Relaxed structures: CuSnO2

In CuSnO2, every Cu atom was replaced by Mg, Zn or Ge. Each began in the structure of CuSnO2, and the atoms and the lattice relaxed within its symmetry.

CuSnO2 (P4/nmm), unstable to distortion according to a learned potential, relaxed in rev-vdW-DF2 (VASP):
{"group": "P4/nmm", "origin": 2, "cell": {"a": 3.825, "c": 8.05}, "sites": [["Cu", "2c", 0.25, 0.25, 0.3503], ["O", "4f", 0.25, 0.75, 0.3016], ["Sn", "2c", 0.25, 0.25, 0.8435]]}

ZnSnO2 (P4/nmm), unstable to distortion according to a learned potential, relaxed in rev-vdW-DF2 (VASP):
{"group": "P4/nmm", "origin": 2, "cell": {"a": 3.885, "c": 8.006}, "sites": [["O", "4f", 0.25, 0.75, 0.3026], ["Sn", "2c", 0.25, 0.25, 0.8401], ["Zn", "2c", 0.25, 0.25, 0.3718]]}

GeSnO2 (P4/nmm), unstable to distortion according to a learned potential, relaxed in LDA (CP2K):
{"group": "P4/nmm", "origin": 2, "cell": {"a": 3.66, "c": 8.891}, "sites": [["Ge", "2c", 0.25, 0.25, 0.3777], ["O", "4f", 0.25, 0.75, 0.2661], ["Sn", "2c", 0.25, 0.25, 0.8667]]}
